Relaxed structures: Se2SiO6

In Se2SiO6, every Se atom was replaced by S or Te. Each began in the structure of Se2SiO6, and the atoms and the lattice relaxed within its symmetry.

Te2SiO6 (P21/c), relaxed in LDA (VASP):
{"group": "P2_1/c", "cell": {"a": 5.036, "b": 6.63, "c": 8.506, "beta": 124.53}, "sites": [["O", "4e", 0.174, 0.5739, 0.7391], ["O", "4e", 0.2525, 0.2186, 0.0811], ["O", "4e", 0.3039, 0.6443, 0.5062], ["Si", "2a", 0, 0, 0], ["Te", "4e", 0.304, 0.6493, 0.2779]]}

S2SiO6 (P21/c), held on the lattice of Se2SiO6, relaxed in LDA (VASP):
{"group": "P2_1/c", "cell": {"a": 4.905, "b": 6.483, "c": 8.485, "beta": 124.22}, "sites": [["O", "4e", 0.2088, 0.5987, 0.7336], ["O", "4e", 0.2408, 0.6683, 0.4576], ["O", "4e", 0.3073, 0.1998, 0.0805], ["S", "4e", 0.3127, 0.6751, 0.3007], ["Si", "2a", 0, 0, 0]]}
